Tetragonal Pb2SnZnS4 from first principles

The starting structure is that of PbS (Fm-3m), with 1/4 of the Pb replaced by Sn and 1/4 of the Pb replaced by Zn in one ordered arrangement.

Method
VASP relaxed the cell in r2SCAN, with PBE PAW potentials (S, Zn, Sn_d, Pb_d), a 450 eV cutoff, Gaussian smearing of 0.1 eV. That geometry also served for the hybrid HSE06 (VASP). A copy was also relaxed with PBEsol (VASP).

Computing times, on virtual CPUs of a shared AMD EPYC server
Method | k-points | One run
r2SCAN (VASP) | 10×10×4 | 3.9 min on 6 CPUs
PBEsol (VASP) | 10×10×4 | 4.8 min on 1 CPU
rSCAN (VASP) | 10×10×4 | 2.9 min on 6 CPUs
HSE06 (VASP) | 10×10×4 | 62 min on 16 CPUs
One run is the wall time to compute the 8-atom cell from scratch, at fixed geometry with those k-points, plus any analysis of its bands, orbitals and charges, which differs between methods. HSE06 (VASP) takes its exact exchange from every second k-point along each axis.

A machine-learned potential finds that this structure, once disturbed, distorts and gains at least 80 meV per atom. Spin-orbit coupling is left out of the properties listed below, though the crystal holds Pb. The formation energy's elemental references include the S8 molecule. Optical values are for the mean permittivity over polarisations, from direct transitions, broadened by 0.1 eV or more, and lack excitons, local fields and phonons. They have a k-mesh of their own (16×16×6), which can leave them a few per cent off. For HSE06 they come from the transitions of r2SCAN, all moved by the difference between the direct gaps, which can jump by a few tenths of an eV where that gap changes its k-point or its bands. The onset of absorption is not the band gap. In tests on known crystals, it was typically 23% too low in PBEsol and 8% too low in r2SCAN, but 9% too high with the hybrid HSE06.

Properties
Property | r2SCAN | HSE06 | PBEsol
Band gap (eV) | 0.35 | 0.54 | 0.00
Formation energy (eV/atom) | −0.505 | n/a | −0.428
Volume per atom (Å³) | 24.21 | n/a | 23.28
Onset of strong absorption (10 per μm), in eV | 1.73 | 1.88 | n/a
Reflectance at 589 nm (%) | 46.0 | 44.3 | 52.4
Refractive index at 589 nm | 4.84 | 4.78 | 5.07

In r2SCAN the valence edge is mainly S p and Pb s; the conduction edge is mainly Sn p and Zn s.

Stability
At 0 K, the machine-learned potential PET-MAD-S 1.6 finds it unstable, with imaginary vibration at the zone centre (down to 157i cm⁻¹).

Structure
The crystal is tetragonal (P4/mmm). Its primitive cell in extended XYZ format, in Å:
8
Lattice="4.108 0 0 0 4.108 0 0 0 11.4785" pbc="T T T"
S 0 0 0
S 2.054 2.054 3.318
S 0 0 5.739
S 2.054 2.054 8.161
Zn 2.054 2.054 5.739
Sn 2.054 2.054 0
Pb 0 0 8.422
Pb 0 0 3.056